Tetragonal Sr2IBr3 from first principles

This crystal was derived from BaI2 (R-3m) by replacing 75% of the I by Br in an ordered pattern, then replacing Ba by Sr.

How was it computed?
We optimised the atoms and lattice with plane-wave r2SCAN in our DFT code, keeping the symmetry. We then ran the hybrid HSE06 (our DFT code) on the result. For comparison we relaxed it with PBEsol (our DFT code).

Computing times, on virtual CPUs of a shared Intel Xeon server
Method | k-points | One run
r2SCAN (our DFT code) | 5×5×3 | 89 s on 1 CPU
r2SCAN (VASP) | 5×5×3 | not given
PBEsol (our DFT code) | 5×5×3 | 43 s on 1 CPU
r2SCAN+D3(BJ) (GPAW) | 5×5×3 | not given
TASK (GPAW) | 5×5×3 | not given
DD-PBE0 (our DFT code) | 3×3×2 | 96 s on 1 CPU
HSE06 (our DFT code) | 5×5×3 | 2.5 min on 2 CPUs
HSE06+BSE (VASP) | 5×5×4 | not given
One run is the wall time to compute the 6-atom cell from scratch, at fixed geometry with those k-points, plus any analysis of its bands, orbitals and charges, which differs between methods. One run of DD-PBE0 (our DFT code) leaves out the run for its permittivity. The time of a method with +BSE in its name includes its semilocal bands and screening, but not the run whose gap it borrows.

Spin-orbit coupling is left out of the properties listed below, though the crystal holds I. The formation energy's elemental references include the Br2 molecule and the I2 molecule.

What does the calculation predict?
Property | Method and value
Band gap (eV) | r2SCAN gives 4.31, HSE06 gives 4.71, PBEsol gives 3.63
Formation energy (eV/atom) | r2SCAN gives −2.394, PBEsol gives −2.167
Volume per atom (Å³) | r2SCAN gives 36.28, PBEsol gives 34.71
Bulk modulus (GPa) | PBEsol gives 29
Harmonic-mean electron mass (m_e) | HSE06 gives 0.306, PBEsol gives 0.295

In r2SCAN the valence edge is mainly Br p and I p. TASK in the program GPAW disagrees on the band gap, giving 5.98 eV. Excitons were added by the Bethe-Salpeter equation (HSE06+BSE, in VASP), on PBEsol bands moved rigidly to the gap of HSE06. The equation's k-mesh and limited bands can put its refractive index 5% off, or 10% near the absorption edge. HSE06's gap is often 1 to 3 eV too narrow in a wide-gap crystal, and about 1 eV in a thin film, which puts the excitons too low by as much, and an index up to 15% too high. In HSE06+BSE, the mean refractive index at 589 nm is 2.05. The cohesive energies that follow leave out zero-point motion and spin-orbit coupling. Auxiliary-field quantum Monte Carlo (AFQMC, in our DFT code with VASP) gives a cohesive energy of 3.80 ± 0.11 eV/atom at the r2SCAN geometry, while PBEsol gives 3.67, r2SCAN gives 3.73, Hartree-Fock gives 2.88 and the RPA on Hartree-Fock's orbitals gives 3.62.

What is known of its stability?
At 0 K, PBEsol finds no imaginary vibration at the zone centre.

Where are the atoms?
data_Sr2IBr3
_symmetry_space_group_name_H-M 'P-4m2'
_symmetry_Int_Tables_number 115
_cell_length_a 5.358
_cell_length_b 5.358
_cell_length_c 7.584
_cell_angle_alpha 90
_cell_angle_beta 90
_cell_angle_gamma 90
loop_
_atom_site_label
_atom_site_fract_x
_atom_site_fract_y
_atom_site_fract_z
Br1 0.5 0.5 0.5
Br2 0 0 0
Br3 0.5 0.5 0
I1 0 0 0.5
Sr1 0 0.5 0.2389